Crystal record: Ba3FeIr2O9 (P63/mmc)

The starting structure is that of Ba3Ir2BiO9 (C2/c), with Bi replaced by Fe.

Method
VASP relaxed the atoms and the lattice in PBE+U, with PBE PAW potentials (O, Fe_pv, Ba_sv_GW, Ir), a 520 eV cutoff, Gaussian smearing of 0.05 eV, U = 5.3 eV on Fe d and 5×5×2 k-points along the computed cell's own vectors. r2SCAN was run once at that geometry, with no U, from the same starting spins. The spins are collinear and spin–orbit coupling is left out, so no moment has an orbital part. An atom's moment is the part within a sphere round it, so the atoms' moments needn't add up to the cell's. In a test, such moments on V to Ni lay typically 0.2 to 0.4 μB from measured ordered moments. In a test, a search of spin orders like the one below ended with antiparallel spins for three in four known antiferromagnets, and with parallel ones for seven in eight ferromagnets.

Computing times, on virtual CPUs of a shared Intel Xeon server
Method | k-points | Work | Runs | Total CPU time
PBE+U (VASP) | 5×5×2 | 1 cell of 30 atoms, relaxed | 8 | 12 h
r2SCAN (VASP) | 5×5×2 | 1 cell of 30 atoms, fixed geometry | 1 | 8 h
A total includes any relaxation, mostly from another method's geometry, and further runs for band edges, spin states, other properties or references, whose cells and meshes can differ.

In a metal, r2SCAN tends to overstate moments. The PBE+U formation energy is against the pure elements, each relaxed by the same method but with no U on Fe. It includes the fitted corrections of Wang et al. (2021) that the Materials Project uses: −0.687 eV for each O and −2.256 eV for each Fe. In a test on known compounds, such values lay typically 0.05 eV per atom from measured enthalpies, and over 0.18 in one case of ten. It doesn't show whether the crystal is stable against other compounds.

Structure
The crystal is hexagonal (P63/mmc). Its 30-atom cell in POSCAR format:
Ba3FeIr2O9
1.0
2.8903 -5.0069 0.051
2.8903 5.0069 0.051
-0.253 0 14.323
O Fe Ba Ir
18 2 6 4
Direct
0.4896 0.5104 0.75
0.5104 0.4896 0.25
0.1682 0.8318 0.5804
0.1682 0.8318 0.9196
0.8318 0.1682 0.4196
0.8318 0.1682 0.0804
0.0208 0.5104 0.75
0.4896 0.9792 0.75
0.9792 0.4896 0.25
0.5104 0.0208 0.25
0.6636 0.8318 0.5804
0.1682 0.3364 0.9196
0.3364 0.1682 0.4196
0.8318 0.6636 0.0804
0.6636 0.8318 0.9196
0.1682 0.3364 0.5804
0.3364 0.1682 0.0804
0.8318 0.6636 0.4196
0 0 0.5
0 0 0
0 0 0.75
0 0 0.25
0.6667 0.3333 0.5865
0.6667 0.3333 0.9135
0.3333 0.6667 0.4135
0.3333 0.6667 0.0865
0.6667 0.3333 0.3418
0.6667 0.3333 0.1582
0.3333 0.6667 0.6582
0.3333 0.6667 0.8418

Spin moments in μB, in the same order of atoms:
PBE+U: 0.00 0.00 0.14 −0.14 0.14 −0.14 0.00 0.00 0.00 0.00 0.14 −0.14 0.14 −0.14 −0.14 0.14 −0.14 0.14 4.21 −4.21 0.00 0.00 0.00 0.00 0.00 0.00 0.42 −0.42 0.42 −0.42
r2SCAN: 0.00 0.00 0.21 −0.21 0.21 −0.21 0.00 0.00 0.00 0.00 0.21 −0.21 0.21 −0.21 −0.21 0.21 −0.21 0.21 3.97 −3.97 0.00 0.00 0.00 0.00 0.00 0.00 0.73 −0.73 0.73 −0.73

Results
Net spin moment of the 30-atom cell: PBE+U gives 0.00 μB, r2SCAN gives 0.00 μB
Formation energy: PBE+U gives −2.167 eV/atom
Volume: PBE+U gives 13.82 Å³ per atom

In PBE+U the state given has antiparallel spins that cancel, and no gap or one of under 0.1 eV. Its spins started with sizes of 5 μB on Fe and 1 μB on Ir. The crystal was first relaxed from a start with parallel spins, and two other patterns of signs were then tried at that geometry. The lower lay 7 meV per atom of Fe or Ir below the first state, so it was relaxed in its turn and is the one given. The first had parallel spins, with a net moment of 12.25 μB for this cell. So small a difference leaves the true order open. The relaxation kept the symmetry of the atoms and their starting spins. Any distortions of under 0.02 Å were then averaged out. The crystal started in the space group C2/c and ended in P63/mmc. That change may belong to this one state at 0 K, and need not be seen in a sample.